Relaxed structures: AuCuSn2

In AuCuSn2, every Cu atom was replaced by Pd or In. Each began in the structure of AuCuSn2, and the atoms and the lattice relaxed within its symmetry.

AuInSn2 (P-3m1), unstable to distortion according to a learned potential, relaxed in PBE:
{"group": "P-3m1", "cell": {"a": 4.535, "c": 6.169}, "sites": [["Au", "1b", 0, 0, 0.5], ["In", "1a", 0, 0, 0], ["Sn", "2d", "1/3", "2/3", 0.31]]}

AuPdSn2 (P-3m1), held on the lattice of AuCuSn2, relaxed in PBE:
{"group": "P-3m1", "cell": {"a": 4.309, "c": 5.338}, "sites": [["Au", "1b", 0, 0, 0.5], ["Pd", "1a", 0, 0, 0], ["Sn", "2d", "1/3", "2/3", 0.2317]]}
